Relaxed structures: Ta5Nb3

In Ta5Nb3, every Ta atom was replaced by Ti, Zr or Mo. Each began in the structure of Ta5Nb3, and the atoms and the lattice relaxed within its symmetry.

Ta5Nb3 (P4/mmm), relaxed in r2SCAN+D3(BJ)-ATM:
{"group": "P4/mmm", "cell": {"a": 3.294, "c": 13.176}, "sites": [["Nb", "1b", 0, 0, 0.5], ["Nb", "2h", 0.5, 0.5, 0.1252], ["Ta", "1a", 0, 0, 0], ["Ta", "2g", 0, 0, 0.2491], ["Ta", "2h", 0.5, 0.5, 0.3758]]}

Ti5Nb3 (P4/mmm), unstable to distortion according to a learned potential, relaxed in PBEsol:
{"group": "P4/mmm", "cell": {"a": 3.39, "c": 11.704}, "sites": [["Nb", "1b", 0, 0, 0.5], ["Nb", "2h", 0.5, 0.5, 0.1274], ["Ti", "1a", 0, 0, 0], ["Ti", "2g", 0, 0, 0.2465], ["Ti", "2h", 0.5, 0.5, 0.3787]]}

Ti5Nb3 (P4/mmm), unstable to distortion according to a learned potential, relaxed in r2SCAN+D3(BJ)-ATM:
{"group": "P4/mmm", "cell": {"a": 3.424, "c": 11.737}, "sites": [["Nb", "1b", 0, 0, 0.5], ["Nb", "2h", 0.5, 0.5, 0.1267], ["Ti", "1a", 0, 0, 0], ["Ti", "2g", 0, 0, 0.2457], ["Ti", "2h", 0.5, 0.5, 0.3777]]}

Zr5Nb3 (P4/mmm), unstable to distortion according to a learned potential, relaxed in PBEsol:
{"group": "P4/mmm", "cell": {"a": 3.43, "c": 13.69}, "sites": [["Nb", "1b", 0, 0, 0.5], ["Nb", "2h", 0.5, 0.5, 0.1225], ["Zr", "1a", 0, 0, 0], ["Zr", "2g", 0, 0, 0.2403], ["Zr", "2h", 0.5, 0.5, 0.3825]]}

Zr5Nb3 (P4/mmm), unstable to distortion according to a learned potential, relaxed in r2SCAN+D3(BJ)-ATM:
{"group": "P4/mmm", "cell": {"a": 3.464, "c": 13.852}, "sites": [["Nb", "1b", 0, 0, 0.5], ["Nb", "2h", 0.5, 0.5, 0.1217], ["Zr", "1a", 0, 0, 0], ["Zr", "2g", 0, 0, 0.2398], ["Zr", "2h", 0.5, 0.5, 0.3835]]}

Mo5Nb3 (P4/mmm), relaxed in r2SCAN+D3(BJ)-ATM:
{"group": "P4/mmm", "cell": {"a": 3.189, "c": 12.825}, "sites": [["Mo", "1a", 0, 0, 0], ["Mo", "2g", 0, 0, 0.2543], ["Mo", "2h", 0.5, 0.5, 0.3721], ["Nb", "1b", 0, 0, 0.5], ["Nb", "2h", 0.5, 0.5, 0.1245]]}

Mo5Nb3 (P4/mmm), held on the lattice of Ta5Nb3, relaxed in r2SCAN:
{"group": "P4/mmm", "cell": {"a": 3.303, "c": 13.213}, "sites": [["Mo", "1a", 0, 0, 0], ["Mo", "2g", 0, 0, 0.2552], ["Mo", "2h", 0.5, 0.5, 0.3715], ["Nb", "1b", 0, 0, 0.5], ["Nb", "2h", 0.5, 0.5, 0.1242]]}

Mo5Nb3 (P4/mmm), held on the lattice of Ta5Nb3, relaxed in PBEsol:
{"group": "P4/mmm", "cell": {"a": 3.276, "c": 13.115}, "sites": [["Mo", "1a", 0, 0, 0], ["Mo", "2g", 0, 0, 0.2548], ["Mo", "2h", 0.5, 0.5, 0.3718], ["Nb", "1b", 0, 0, 0.5], ["Nb", "2h", 0.5, 0.5, 0.1244]]}

Mo5Nb3 (P4/mmm), held on the lattice of Ta5Nb3, relaxed in r2SCAN+D3(BJ)-ATM:
{"group": "P4/mmm", "cell": {"a": 3.293, "c": 13.178}, "sites": [["Mo", "1a", 0, 0, 0], ["Mo", "2g", 0, 0, 0.2551], ["Mo", "2h", 0.5, 0.5, 0.3716], ["Nb", "1b", 0, 0, 0.5], ["Nb", "2h", 0.5, 0.5, 0.1243]]}
